Relaxed structures: Cu4InBi

Hydrostatic pressure was applied to Cu4InBi. The atoms and the lattice relaxed at each pressure.

Cu4InBi (P-6m2), unstable to distortion according to a learned potential, relaxed in PBE (GPAW):
{"group": "P-6m2", "cell": {"a": 4.582, "c": 5.696}, "sites": [["Bi", "1c", "1/3", "2/3", 0], ["Cu", "1d", "1/3", "2/3", 0.5], ["Cu", "1e", "2/3", "1/3", 0], ["Cu", "2g", 0, 0, 0.2795], ["In", "1f", "2/3", "1/3", 0.5]]}

Cu4InBi (P-6m2), at 4 GPa, relaxed in r2SCAN (VASP):
{"group": "P-6m2", "cell": {"a": 4.472, "c": 5.53}, "sites": [["Bi", "1c", "1/3", "2/3", 0], ["Cu", "1d", "1/3", "2/3", 0.5], ["Cu", "1e", "2/3", "1/3", 0], ["Cu", "2g", 0, 0, 0.2778], ["In", "1f", "2/3", "1/3", 0.5]]}

Cu4InBi (P-6m2), at 4 GPa, relaxed in PBE (GPAW):
{"group": "P-6m2", "cell": {"a": 4.528, "c": 5.567}, "sites": [["Bi", "1c", "1/3", "2/3", 0], ["Cu", "1d", "1/3", "2/3", 0.5], ["Cu", "1e", "2/3", "1/3", 0], ["Cu", "2g", 0, 0, 0.2741], ["In", "1f", "2/3", "1/3", 0.5]]}

Cu4InBi (P-6m2), at 8 GPa, relaxed in r2SCAN (VASP):
{"group": "P-6m2", "cell": {"a": 4.433, "c": 5.431}, "sites": [["Bi", "1c", "1/3", "2/3", 0], ["Cu", "1d", "1/3", "2/3", 0.5], ["Cu", "1e", "2/3", "1/3", 0], ["Cu", "2g", 0, 0, 0.2731], ["In", "1f", "2/3", "1/3", 0.5]]}

Cu4InBi (P-6m2), at 12 GPa, relaxed in r2SCAN (VASP):
{"group": "P-6m2", "cell": {"a": 4.398, "c": 5.359}, "sites": [["Bi", "1c", "1/3", "2/3", 0], ["Cu", "1d", "1/3", "2/3", 0.5], ["Cu", "1e", "2/3", "1/3", 0], ["Cu", "2g", 0, 0, 0.2705], ["In", "1f", "2/3", "1/3", 0.5]]}

Cu4InBi (P-6m2), at 12 GPa, relaxed in PBE (GPAW):
{"group": "P-6m2", "cell": {"a": 4.443, "c": 5.397}, "sites": [["Bi", "1c", "1/3", "2/3", 0], ["Cu", "1d", "1/3", "2/3", 0.5], ["Cu", "1e", "2/3", "1/3", 0], ["Cu", "2g", 0, 0, 0.2684], ["In", "1f", "2/3", "1/3", 0.5]]}
